Relaxed structures: Sr2PbSnO6

In Sr2PbSnO6 at 6 GPa, every Sr atom was replaced by Ca or Ba. Each began in the structure of Sr2PbSnO6, and the atoms and the lattice relaxed at 6 GPa within its symmetry.

Sr2PbSnO6 (I4/m), at 6 GPa, relaxed in PBE (GPAW):
{"group": "I4/m", "cell": {"a": 5.723, "c": 8.435}, "sites": [["O", "4e", 0, 0, 0.2442], ["O", "8h", 0.1758, 0.3123, 0], ["Pb", "2b", 0, 0, 0.5], ["Sn", "2a", 0, 0, 0], ["Sr", "4d", 0, 0.5, 0.25]]}

Sr2PbSnO6 (I4/m), at 6 GPa, relaxed in PBE+D3 (VASP):
{"group": "I4/m", "cell": {"a": 5.71, "c": 8.456}, "sites": [["O", "4e", 0, 0, 0.2438], ["O", "8h", 0.1712, 0.3153, 0], ["Pb", "2b", 0, 0, 0.5], ["Sn", "2a", 0, 0, 0], ["Sr", "4d", 0, 0.5, 0.25]]}

Sr2PbSnO6 (I4/m), at 6 GPa, relaxed in AM05 (SIESTA):
{"group": "I4/m", "cell": {"a": 5.679, "c": 8.452}, "sites": [["O", "4e", 0, 0, 0.2443], ["O", "8h", 0.1694, 0.3185, 0], ["Pb", "2b", 0, 0, 0.5], ["Sn", "2a", 0, 0, 0], ["Sr", "4d", 0, 0.5, 0.25]]}

Ca2PbSnO6 (I4/m), at 6 GPa, relaxed in r2SCAN (VASP):
{"group": "I4/m", "cell": {"a": 5.583, "c": 8.237}, "sites": [["Ca", "4d", 0, 0.5, 0.25], ["O", "4e", 0, 0, 0.2445], ["O", "8h", 0.1623, 0.3254, 0], ["Pb", "2b", 0, 0, 0.5], ["Sn", "2a", 0, 0, 0]]}

Ca2PbSnO6 (I4/m), at 6 GPa, relaxed in PBE (GPAW):
{"group": "I4/m", "cell": {"a": 5.625, "c": 8.288}, "sites": [["Ca", "4d", 0, 0.5, 0.25], ["O", "4e", 0, 0, 0.2446], ["O", "8h", 0.161, 0.3266, 0], ["Pb", "2b", 0, 0, 0.5], ["Sn", "2a", 0, 0, 0]]}

Ca2PbSnO6 (I4/m), at 6 GPa, relaxed in PBE+D3 (VASP):
{"group": "I4/m", "cell": {"a": 5.616, "c": 8.314}, "sites": [["Ca", "4d", 0, 0.5, 0.25], ["O", "4e", 0, 0, 0.2439], ["O", "8h", 0.1574, 0.3288, 0], ["Pb", "2b", 0, 0, 0.5], ["Sn", "2a", 0, 0, 0]]}

Ca2PbSnO6 (I4/m), at 6 GPa, relaxed in AM05 (SIESTA):
{"group": "I4/m", "cell": {"a": 5.588, "c": 8.311}, "sites": [["Ca", "4d", 0, 0.5, 0.25], ["O", "4e", 0, 0, 0.2446], ["O", "8h", 0.156, 0.3314, 0], ["Pb", "2b", 0, 0, 0.5], ["Sn", "2a", 0, 0, 0]]}

Ba2PbSnO6 (I4/m), at 6 GPa, relaxed in r2SCAN (VASP):
{"group": "I4/m", "cell": {"a": 5.854, "c": 8.395}, "sites": [["Ba", "4d", 0, 0.5, 0.25], ["O", "4e", 0, 0, 0.2442], ["O", "8h", 0.2101, 0.2784, 0], ["Pb", "2b", 0, 0, 0.5], ["Sn", "2a", 0, 0, 0]]}

Ba2PbSnO6 (I4/m), at 6 GPa, relaxed in PBE (GPAW):
{"group": "I4/m", "cell": {"a": 5.895, "c": 8.482}, "sites": [["Ba", "4d", 0, 0.5, 0.25], ["O", "4e", 0, 0, 0.2441], ["O", "8h", 0.2059, 0.2824, 0], ["Pb", "2b", 0, 0, 0.5], ["Sn", "2a", 0, 0, 0]]}

Ba2PbSnO6 (I4/m), at 6 GPa, relaxed in PBE+D3 (VASP):
{"group": "I4/m", "cell": {"a": 5.867, "c": 8.502}, "sites": [["Ba", "4d", 0, 0.5, 0.25], ["O", "4e", 0, 0, 0.2437], ["O", "8h", 0.1963, 0.2906, 0], ["Pb", "2b", 0, 0, 0.5], ["Sn", "2a", 0, 0, 0]]}

Ba2PbSnO6 (I4/m), at 6 GPa, relaxed in AM05 (SIESTA):
{"group": "I4/m", "cell": {"a": 5.851, "c": 8.482}, "sites": [["Ba", "4d", 0, 0.5, 0.25], ["O", "4e", 0, 0, 0.2443], ["O", "8h", 0.1972, 0.291, 0], ["Pb", "2b", 0, 0, 0.5], ["Sn", "2a", 0, 0, 0]]}
